Computed properties of HfSeBr2 (R3m)

This crystal was built from HfSeH2 (R3m) by replacing H by Br.

The geometry is from HSE06 (our DFT code, 420 eV cutoff) under symmetry constraints. Single-point runs followed with RPA@r2SCAN (VASP). Values from r2SCAN (our DFT code) follow a separate relaxation.

Computing times, on virtual CPUs of a shared AMD EPYC server
Method | k-points | One run
HSE06 (our DFT code) | 7×7×7 | 54 s on 4 CPUs
r2SCAN (our DFT code) | 7×7×7 | 41 s on 1 CPU
GLLB-SC (GPAW) | 7×7×7 | not given
RS-DDH (VASP) | 4×4×4 | not given
RPA@r2SCAN (VASP) | n/a | not given
One run is the wall time to compute the 4-atom cell from scratch, at fixed geometry with those k-points, plus any analysis of its bands, orbitals and charges, which differs between methods. One run of RS-DDH (VASP) leaves out the run for its permittivity. The RPA's time for a cell covers about twenty starts of its program, on the primitive cell and several k-meshes, which count as one run.

An atom moved by 0.9 Å as the cell relaxed, so its bonds may not be those that it was built with. A machine-learned potential finds that this structure, once disturbed, distorts and gains at least 493 meV per atom. The formation energy's elemental references include the Br2 molecule. The RPA's numerical error is about 5 meV per atom in a crystal with a clear gap and 15 in one without, or at times three times that, so it doesn't resolve smaller differences.

Band gap (eV): HSE06 gives 2.98, r2SCAN gives 2.30
Formation energy (eV/atom): HSE06 gives −0.937, r2SCAN gives −1.023, RPA@r2SCAN gives −0.966
Volume per atom (Å³): HSE06 gives 32.42, r2SCAN gives 30.98
Harmonic-mean hole mass (m_e): HSE06 gives 2.55, r2SCAN gives 2.14

In HSE06 the gap is nearly direct. LDA in the program GPAW disagrees on the volume per atom, giving 26.68 Å³. PBEsol in our DFT code disagrees on the volume per atom, giving 28.63 Å³.

At 0 K, HSE06 finds it unstable against strain, though PBEsol in our DFT code finds no imaginary vibration at the zone centre.

The crystal is trigonal, R3m (No. 160, hexagonal axes), with a = 4.791 Å, c = 19.573 Å. Its sites are Br 3a (0, 0, 0.3449), 3a (0, 0, 0.6012); Se 3a (0, 0, 0.8280); Hf 3a (0, 0, 0.9465). Hf has 6 Br at 2.78 to 3.05 and 1 Se at 2.32 Å.